Relaxed structures: TaSnS4

In TaSnS4, every S atom was replaced by Se or Te. Each began in the structure of TaSnS4, and the atoms and the lattice relaxed within its symmetry.

TaSnSe4 (P2/m), held on the lattice of TaSnS4, relaxed in PBE+D3(BJ) (VASP):
{"group": "P2/m", "cell": {"a": 5.633, "b": 3.513, "c": 6.466, "beta": 90.96}, "sites": [["Se", "2m", 0.2804, 0, 0.346], ["Se", "2n", 0.284, 0.5, 0.812], ["Sn", "1a", 0, 0, 0], ["Ta", "1f", 0, 0.5, 0.5]]}
